Relaxed structures: Cs2GeCl6

In Cs2GeCl6, every Ge atom was replaced by Sn, Hf or Pb. Each began in the structure of Cs2GeCl6, and the atoms and the lattice relaxed within its symmetry.

Cs2HfCl6 (Fm-3m), held on the lattice of Cs2GeCl6, relaxed in PBE (VASP):
{"group": "Fm-3m", "cell": {"a": 10.581}, "sites": [["Cl", "24e", 0, 0, 0.2326], ["Cs", "8c", 0.25, 0.25, 0.25], ["Hf", "4a", 0, 0, 0]]}
